Zr2CrAu (P4/mmm)

Zr2CrAu was modelled from Zr2MoAu (P4/mmm) by replacing Mo by Cr.

Structure relaxed by r2SCAN in the program VASP. Also run on that structure: the hybrid HSE06 (VASP) and RPA@r2SCAN (VASP). Relaxed separately: PBEsol (VASP).

Computing times, on virtual CPUs of a shared Intel Xeon server
Method | k-points | One run
r2SCAN (VASP) | 10×10×5 | not given
PBEsol (VASP) | 10×10×5 | not given
SCAN (GPAW) | 10×10×5 | 3.2 min on 2 CPUs
HSE06 (VASP) | 10×10×6 | not given
RPA@r2SCAN (VASP) | n/a | not given
PBEsol+DMFT (w2dynamics) | 16×16×8 | not given
One run is the wall time to compute the 4-atom cell from scratch, at fixed geometry with those k-points, plus any analysis of its bands, orbitals and charges, which differs between methods. HSE06 (VASP) takes its exact exchange from every second k-point along each axis. The RPA's time for a cell covers about twenty starts of its program, on the primitive cell and several k-meshes, which count as one run. DMFT's k-points and times are for primitive cells, which can have fewer atoms, and one run covers its bands and all the iterations of its loop.

r2SCAN: This metal's shear constants change too much with the k-mesh or smearing to give. The properties listed below are for a state with no moment on Cr. The RPA's numerical error is about 5 meV per atom in a crystal with a clear gap and 15 in one without, or at times three times that, so it doesn't resolve smaller differences. Its formation energies count from magnetic elements whose own energies can be 0.1 to 0.2 eV per atom off. The Fermi velocity is from interpolated bands, which at times puts it 10 to 20% too low. HSE06 tends to make a metal's bands too wide and its moments too large, so a GGA is often nearer to measurement. The density of states is a broadened average over interpolated bands, and can be 20% or more from the value at the Fermi level itself.

The crystal is tetragonal (P4/mmm). Its primitive cell in POSCAR format:
Zr2CrAu
1.0
3.3159 0 0
0 3.3159 0
0 0 6.6493
Zr Cr Au
2 1 1
Direct
0 0 0.2275
0 0 0.7725
0.5 0.5 0
0.5 0.5 0.5

At 0 K, PBEsol finds no imaginary vibration at the zone centre, though the machine-learned potential MACE-MPA-0 finds a vibration that is very soft or unstable.

Property | r2SCAN | HSE06 | PBEsol | RPA@r2SCAN
Formation energy (eV/atom) | −0.168 | n/a | −0.217 | −0.198
Volume per atom (Å³) | 18.28 | n/a | 17.75 | n/a
Bulk modulus (GPa) | 145 | n/a | 150 | n/a
Density of states at E_F (states/eV per atom) | 0.85 | 0.52 | 0.96 | n/a
Highest phonon at Γ (cm⁻¹) | n/a | n/a | 226 | n/a
Mean Fermi velocity (10⁵ m/s) | 3.5 | 5.7 | 3.3 | n/a

It has no band gap in r2SCAN, and the states at the Fermi level are mainly Cr d and Zr d. It has none in HSE06 either. The machine-learned potential MACE-MPA-0 disagrees on the bulk modulus, giving 104 GPa. Dynamical mean-field theory (PBEsol+DMFT in w2dynamics; U = 4.5 eV and J = 0.7 eV on Cr d) describes the paramagnet at 600 K. Such results depend on U and J. The paramagnet is a Fermi liquid. It has a mass enhancement of 1.2 and no large unscreened d moment.